TiVSb (P4/nmm)

This crystal was modelled from TiMnSb (P4/nmm) by replacing Mn by V.

How was it computed?
We optimised the atoms and lattice with plane-wave r2SCAN in our DFT code, keeping the symmetry. For comparison we relaxed it with the hybrid HSE06 (our DFT code), PBEsol (our DFT code) and the machine-learned potential MACE-MPA-0.

Computing times, on virtual CPUs of a shared AMD EPYC server
Method | k-points | One run
r2SCAN (our DFT code) | 9×9×6 | 44 s on 1 CPU
r2SCAN (VASP) | 9×9×6 | not given
PBEsol (our DFT code) | 9×9×6 | 38 s on 1 CPU
r2SCAN+rVV10 (our DFT code) | 9×9×6 | 18 s on 1 CPU
HSE06 (our DFT code) | 7×7×5 | 46 s on 4 CPUs
MACE-MPA-0 | n/a | under 1 s on 1 CPU
PBEsol+DMFT (w2dynamics) | 12×12×6 | not given
One run is the wall time to compute the 6-atom cell from scratch, at fixed geometry with those k-points, plus any analysis of its bands, orbitals and charges, which differs between methods. DMFT's k-points and times are for primitive cells, which can have fewer atoms, and one run covers its bands and all the iterations of its loop.

The cell's proportions changed by 28% as it relaxed. HSE06 tends to make a metal's bands too wide and its moments too large, so a GGA is often nearer to measurement. The density of states is a broadened average over interpolated bands, and can be 20% or more from the value at the Fermi level itself.

Where are the atoms?
The crystal is tetragonal (P4/nmm). Its primitive cell in POSCAR format:
TiVSb
1.0
3.806 0 0
0 3.806 0
0 0 7.2474
Ti V Sb
2 2 2
Direct
0.5 0 0.3517
0 0.5 0.6483
0 0 0
0.5 0.5 0
0.5 0 0.7316
0 0.5 0.2684

What does the calculation predict?
Formation energy (eV/atom): r2SCAN gives −0.384, HSE06 gives −0.448, PBEsol gives −0.360, MACE-MPA-0 gives −0.332
Volume per atom (Å³): r2SCAN gives 17.50, HSE06 gives 17.20, PBEsol gives 17.07, MACE-MPA-0 gives 17.50
Density of states at E_F (states/eV per atom): r2SCAN gives 0.83, HSE06 gives 0.46, PBEsol gives 0.91
Highest phonon at Γ (cm⁻¹): r2SCAN gives 300, PBEsol gives 299, MACE-MPA-0 gives 225

It has no band gap in r2SCAN, and the states at the Fermi level are mainly Ti d and V d. It has none in HSE06 either. VdW-DF2 in the program VASP disagrees on the formation energy, giving −0.076 eV/atom. Dynamical mean-field theory (PBEsol+DMFT in w2dynamics; U = 3.7 eV and J = 0.57 eV on Ti d; U = 4.9 eV and J = 0.64 eV on V d; a static U of 2 eV on Sb p) describes the paramagnet at 600 K. Such results depend on U and J, and some true Mott insulators stay metals. The paramagnet is a Fermi liquid. It has a mass enhancement of 1.3 and no large unscreened d moment.

What is known of its stability?
At 0 K, r2SCAN finds no imaginary vibration at the zone centre, though PBEsol finds it unstable against strain.